Crystal record: TaTiAl10 (R-3)

This crystal was modelled from TaMoAl10 (R-3; itself made from MoAl5 by substitution) by replacing Mo by Ti.

Method
VASP relaxed the cell in r2SCAN, with PBE PAW potentials (Al, Ti_sv, Ta_pv), a 450 eV cutoff, Gaussian smearing of 0.1 eV. A copy was also relaxed with the machine-learned potential PET-OMat-S.

Computing times, on virtual CPUs of a shared Intel Xeon server
Method | k-points | One run
r2SCAN (VASP) | 8×8×8 | not given
r2SCAN (GPAW) | 8×8×8 | 14 min on 8 CPUs
r2SCAN+rVV10 (VASP) | 8×8×8 | not given
PET-OMat-S | n/a | under 1 s on 1 CPU
One run is the wall time to compute the 12-atom cell from scratch, at fixed geometry with those k-points, plus any analysis of its bands, orbitals and charges, which differs between methods.

The density of states is a broadened average over interpolated bands, and can be 20% or more from the value at the Fermi level itself.

Structure
The crystal is trigonal (R-3). Its primitive cell in POSCAR format:
TaTiAl10
1.0
4.9878 0 0
-2.4939 -4.3196 0
0 2.8797 -8.8658
Al Ti Ta
10 1 1
Direct
0.3307 0.6614 0.9921
0.7498 0.1568 0.2505
0.2502 0.8432 0.7495
0.1698 0.3396 0.5094
0.593 0.4992 0.7495
0.6693 0.3386 0.0079
0.407 0.5008 0.2505
0.8302 0.6604 0.4906
0.9063 0.1565 0.7495
0.0937 0.8435 0.2505
0.5 0 0.5
0 0 0

Properties
Property | Method and value
Formation energy (eV/atom) | r2SCAN gives −0.219, PET-OMat-S gives −0.191
Volume per atom (Å³) | r2SCAN gives 15.92, PET-OMat-S gives 16.34
Bulk modulus (GPa) | PET-OMat-S gives 97
Density of states within 0.4 eV of E_F (states/eV per atom) | r2SCAN gives 0.42

It has no band gap in r2SCAN.

Stability
At 0 K, PET-OMat-S finds no imaginary vibration in a supercell of 48 atoms.